Relaxed structures: Pb2FeNbO6

A uniaxial stress strained Pb2FeNbO6 along [110]. Positive strain is tensile. The atoms and the rest of the lattice relaxed, so that the only stress is the imposed one.

Pb2FeNbO6 (Fm-3m), +0.8% uniaxial strain along [110], spin-polarized, not the ground state, relaxed in HSE06 (VASP):
{"group": "Immm", "cell": {"a": 5.63, "b": 5.686, "c": 7.957}, "sites": [["Fe", "2a", 0, 0, 0], ["Nb", "2c", 0, 0, 0.5], ["O", "4i", 0, 0, 0.2522], ["O", "8n", 0.2477, 0.2467, 0.5], ["Pb", "4j", 0, 0.5, 0.2498]]}

Pb2FeNbO6 (Fm-3m), +0.8% uniaxial strain along [110], spin-polarized, not the ground state, relaxed in r2SCAN (VASP):
{"group": "Immm", "cell": {"a": 5.644, "b": 5.7, "c": 7.975}, "sites": [["Fe", "2a", 0, 0, 0], ["Nb", "2c", 0, 0, 0.5], ["O", "4i", 0, 0, 0.2513], ["O", "8n", 0.2484, 0.2476, 0.5], ["Pb", "4j", 0, 0.5, 0.2501]]}

Pb2FeNbO6 (Fm-3m), +1.6% uniaxial strain along [110], spin-polarized, not the ground state, relaxed in HSE06 (VASP):
{"group": "Immm", "cell": {"a": 5.621, "b": 5.731, "c": 7.936}, "sites": [["Fe", "2a", 0, 0, 0], ["Nb", "2c", 0, 0, 0.5], ["O", "4i", 0, 0, 0.2519], ["O", "8n", 0.248, 0.2457, 0.5], ["Pb", "4j", 0, 0.5, 0.2491]]}

Pb2FeNbO6 (Fm-3m), +1.6% uniaxial strain along [110], spin-polarized, not the ground state, relaxed in PBEsol (VASP):
{"group": "Immm", "cell": {"a": 5.618, "b": 5.718, "c": 7.887}, "sites": [["Fe", "2a", 0, 0, 0], ["Nb", "2c", 0, 0, 0.5], ["O", "4i", 0, 0, 0.2495], ["O", "8n", 0.2485, 0.2468, 0.5], ["Pb", "4j", 0, 0.5, 0.2499]]}

Pb2FeNbO6 (Fm-3m), +1.6% uniaxial strain along [110], spin-polarized, not the ground state, relaxed in r2SCAN (VASP):
{"group": "Immm", "cell": {"a": 5.635, "b": 5.746, "c": 7.953}, "sites": [["Fe", "2a", 0, 0, 0], ["Nb", "2c", 0, 0, 0.5], ["O", "4i", 0, 0, 0.2509], ["O", "8n", 0.2485, 0.2468, 0.5], ["Pb", "4j", 0, 0.5, 0.2499]]}

Pb2FeNbO6 (Fm-3m), +2.4% uniaxial strain along [110], spin-polarized, not the ground state, relaxed in HSE06 (VASP):
{"group": "Immm", "cell": {"a": 5.612, "b": 5.776, "c": 7.914}, "sites": [["Fe", "2a", 0, 0, 0], ["Nb", "2c", 0, 0, 0.5], ["O", "4i", 0, 0, 0.2515], ["O", "8n", 0.2484, 0.2447, 0.5], ["Pb", "4j", 0, 0.5, 0.2482]]}

Pb2FeNbO6 (Fm-3m), +2.4% uniaxial strain along [110], spin-polarized, not the ground state, relaxed in PBEsol (VASP):
{"group": "Immm", "cell": {"a": 5.608, "b": 5.763, "c": 7.865}, "sites": [["Fe", "2a", 0, 0, 0], ["Nb", "2c", 0, 0, 0.5], ["O", "4i", 0, 0, 0.249], ["O", "8n", 0.2488, 0.2458, 0.5], ["Pb", "4j", 0, 0.5, 0.2494]]}

Pb2FeNbO6 (Fm-3m), +2.4% uniaxial strain along [110], spin-polarized, not the ground state, relaxed in r2SCAN (VASP):
{"group": "Immm", "cell": {"a": 5.626, "b": 5.791, "c": 7.932}, "sites": [["Fe", "2a", 0, 0, 0], ["Nb", "2c", 0, 0, 0.5], ["O", "4i", 0, 0, 0.2506], ["O", "8n", 0.2487, 0.2459, 0.5], ["Pb", "4j", 0, 0.5, 0.2494]]}

Pb2FeNbO6 (Fm-3m), +2.4% uniaxial strain along [110], other dimensions held, spin-polarized, not the ground state, relaxed in HSE06 (VASP):
{"group": "Immm", "cell": {"a": 5.641, "b": 5.776, "c": 7.977}, "sites": [["Fe", "2a", 0, 0, 0], ["Nb", "2c", 0, 0, 0.5], ["O", "4i", 0, 0, 0.2522], ["O", "8n", 0.2484, 0.2444, 0.5], ["Pb", "4j", 0, 0.5, 0.2471]]}

Pb2FeNbO6 (Fm-3m), +2.4% uniaxial strain along [110], other dimensions held, spin-polarized, not the ground state, relaxed in PBEsol (VASP):
{"group": "Immm", "cell": {"a": 5.628, "b": 5.763, "c": 7.959}, "sites": [["Fe", "2a", 0, 0, 0], ["Nb", "2c", 0, 0, 0.5], ["O", "4i", 0, 0, 0.2506], ["O", "8n", 0.2487, 0.2459, 0.5], ["Pb", "4j", 0, 0.5, 0.2489]]}

Pb2FeNbO6 (Fm-3m), +2.4% uniaxial strain along [110], other dimensions held, spin-polarized, not the ground state, relaxed in r2SCAN (VASP):
{"group": "Immm", "cell": {"a": 5.655, "b": 5.791, "c": 7.998}, "sites": [["Fe", "2a", 0, 0, 0], ["Nb", "2c", 0, 0, 0.5], ["O", "4i", 0, 0, 0.2512], ["O", "8n", 0.2486, 0.2457, 0.5], ["Pb", "4j", 0, 0.5, 0.2487]]}
